Co3VPO8 (C2/m)

The starting structure is that of Co3VAsO8 (C2/m), with As replaced by P.

Method
VASP relaxed the atoms and the lattice in PBE+U, with PBE PAW potentials (O, P, V_pv, Co), a 520 eV cutoff, Gaussian smearing of 0.05 eV, U = 3.25 eV on V d, U = 3.32 eV on Co d and 4×4×3 k-points along the computed cell's own vectors. r2SCAN was run once at that geometry, with no U, from the same starting spins. The spins are collinear and spin–orbit coupling is left out, so no moment has an orbital part. An atom's moment is the part within a sphere round it, so the atoms' moments needn't add up to the cell's. In a test, such moments on V to Ni lay typically 0.2 to 0.4 μB from measured ordered moments. In a test, a search of spin orders like the one below ended with antiparallel spins for three in four known antiferromagnets, and with parallel ones for seven in eight ferromagnets.

Computing times, on virtual CPUs of a shared server
Method | k-points | Work | Runs | Total CPU time
PBE+U (VASP) | 4×4×3 | 1 cell of 26 atoms, relaxed | 12 | 32 h
r2SCAN (VASP) | 4×4×3 | 1 cell of 26 atoms, fixed geometry | 1 | 8.6 h
A total includes any relaxation, mostly from another method's geometry, and further runs for band edges, spin states, other properties or references, whose cells and meshes can differ.

The PBE+U formation energy is against the pure elements, each relaxed by the same method but with no U on V or Co. It includes the fitted corrections of Wang et al. (2021) that the Materials Project uses: −0.687 eV for each O, −1.700 eV for each V and −1.638 eV for each Co. In a test on known compounds, such values lay typically 0.05 eV per atom from measured enthalpies, and over 0.18 in one case of ten. It doesn't show whether the crystal is stable against other compounds.

Structure
The crystal is monoclinic (C2/m). Its 26-atom cell in JSON:
{"lattice_angstrom": [[5.7364, -3.009, 0.0211], [5.7364, 3.009, 0.0211], [0.0281, 0.0, 8.1927]], "species": ["O", "O", "O", "O", "O", "O", "O", "O", "O", "O", "O", "O", "O", "O", "O", "O", "P", "P", "V", "V", "Co", "Co", "Co", "Co", "Co", "Co"], "fractional": [[0.2394, 0.2394, 0.284], [0.7606, 0.7606, 0.716], [0.2526, 0.2526, 0.7693], [0.7474, 0.7474, 0.2307], [0.4943, 0.4943, 0.2553], [0.5057, 0.5057, 0.7447], [0.9834, 0.9834, 0.7401], [0.0166, 0.0166, 0.2599], [0.096, 0.6672, 0.51], [0.3328, 0.904, 0.49], [0.851, 0.3839, 0.9919], [0.6161, 0.149, 0.0081], [0.904, 0.3328, 0.49], [0.6672, 0.096, 0.51], [0.149, 0.6161, 0.0081], [0.3839, 0.851, 0.9919], [0.1227, 0.1227, 0.3837], [0.8773, 0.8773, 0.6163], [0.3803, 0.3803, 0.8828], [0.6197, 0.6197, 0.1172], [0.5, 0.5, 0.5], [0.0, 0.0, 0.0], [0.1109, 0.6127, 0.2605], [0.3873, 0.8891, 0.7395], [0.8891, 0.3873, 0.7395], [0.6127, 0.1109, 0.2605]]}

Spin moments in μB, in the same order of atoms:
PBE+U: 0.00 0.00 0.01 0.01 0.02 0.02 −0.02 −0.02 0.06 0.06 −0.03 −0.03 −0.01 −0.01 0.00 0.00 0.00 0.00 −0.04 −0.04 2.74 −2.72 2.72 2.72 −2.72 −2.72
r2SCAN: 0.00 0.00 0.01 0.01 0.03 0.03 −0.03 −0.03 0.08 0.08 −0.04 −0.04 −0.01 −0.01 −0.01 −0.01 0.00 0.00 −0.03 −0.03 2.70 −2.67 2.67 2.67 −2.67 −2.67

Results
Property | Method and value
Net spin moment of the 26-atom cell | PBE+U gives 0.00 μB, r2SCAN gives 0.00 μB
Formation energy | PBE+U gives −2.007 eV/atom
Volume | PBE+U gives 10.88 Å³ per atom

In PBE+U the state given has antiparallel spins that cancel, and a gap at the computed k-points. Its spins started with sizes of 0.6 μB on Co. The crystal was first relaxed from a start with parallel spins, and two other patterns of signs were then tried at that geometry. The lower lay 2 meV per atom of Co below the first state, so it was relaxed in its turn and is the one given. The first had parallel spins, with a net moment of 18.00 μB for this cell. So small a difference leaves the true order open. The relaxation kept the symmetry of the atoms and their starting spins. Any distortions of under 0.02 Å were then averaged out.